Relaxed structures: Zr3Cu5

In Zr3Cu5, a fraction x of the Zr atoms was replaced by Hf. Every composition used one cell of 16 atoms with 6 of these sites, and the atoms and the lattice relaxed.

Zr3Cu5 (P4/mmm), relaxed in r2SCAN (VASP):
{"group": "P4/mmm", "cell": {"a": 3.252, "c": 11.918}, "sites": [["Cu", "1b", 0, 0, 0.5], ["Cu", "2g", 0, 0, 0.2296], ["Cu", "2h", 0.5, 0.5, 0.1314], ["Zr", "1a", 0, 0, 0], ["Zr", "2h", 0.5, 0.5, 0.3629]]}

Zr3Cu5 (P4/mmm), relaxed in PBEsol (VASP):
{"group": "P4/mmm", "cell": {"a": 3.221, "c": 11.88}, "sites": [["Cu", "1b", 0, 0, 0.5], ["Cu", "2g", 0, 0, 0.2297], ["Cu", "2h", 0.5, 0.5, 0.1321], ["Zr", "1a", 0, 0, 0], ["Zr", "2h", 0.5, 0.5, 0.3631]]}

HfZr5Cu10 (I4/mmm), relaxed in PBEsol (VASP):
{"group": "I4/mmm", "cell": {"a": 4.555, "c": 23.657}, "sites": [["Cu", "4e", 0, 0, 0.1139], ["Cu", "4e", 0, 0, 0.2502], ["Cu", "4e", 0, 0, 0.3852], ["Cu", "8g", 0, 0.5, 0.0649], ["Hf", "2a", 0, 0, 0], ["Zr", "2b", 0, 0, 0.5], ["Zr", "8g", 0, 0.5, 0.1813]]}

Hf2ZrCu5 (I4/mmm), relaxed in PBEsol (VASP):
{"group": "I4/mmm", "cell": {"a": 4.542, "c": 23.47}, "sites": [["Cu", "4d", 0, 0.5, 0.25], ["Cu", "4e", 0, 0, 0.0646], ["Cu", "4e", 0, 0, 0.436], ["Cu", "8g", 0, 0.5, 0.1149], ["Hf", "4c", 0, 0.5, 0], ["Hf", "4e", 0, 0, 0.181], ["Zr", "4e", 0, 0, 0.3182]]}

Hf5ZrCu10 (I4mm), relaxed in PBEsol (VASP):
{"group": "I4mm", "cell": {"a": 4.539, "c": 23.398}, "sites": [["Cu", "2a", 0, 0, 0.0652], ["Cu", "2a", 0, 0, 0.4355], ["Cu", "2a", 0, 0, 0.5649], ["Cu", "2a", 0, 0, 0.9365], ["Cu", "4b", 0, 0.5, 0.1162], ["Cu", "4b", 0, 0.5, 0.2471], ["Cu", "4b", 0, 0.5, 0.3853], ["Hf", "2a", 0, 0, 0.1819], ["Hf", "2a", 0, 0, 0.3184], ["Hf", "2a", 0, 0, 0.6812], ["Hf", "4b", 0, 0.5, 0.0005], ["Zr", "2a", 0, 0, 0.8183]]}

Hf3Cu5 (P4/mmm), relaxed in r2SCAN (VASP):
{"group": "P4/mmm", "cell": {"a": 3.227, "c": 11.707}, "sites": [["Cu", "1b", 0, 0, 0.5], ["Cu", "2g", 0, 0, 0.2325], ["Cu", "2h", 0.5, 0.5, 0.1292], ["Hf", "1a", 0, 0, 0], ["Hf", "2h", 0.5, 0.5, 0.3635]]}

Hf3Cu5 (P4/mmm), relaxed in PBEsol (VASP):
{"group": "P4/mmm", "cell": {"a": 3.205, "c": 11.676}, "sites": [["Cu", "1b", 0, 0, 0.5], ["Cu", "2g", 0, 0, 0.2319], ["Cu", "2h", 0.5, 0.5, 0.1296], ["Hf", "1a", 0, 0, 0], ["Hf", "2h", 0.5, 0.5, 0.3636]]}
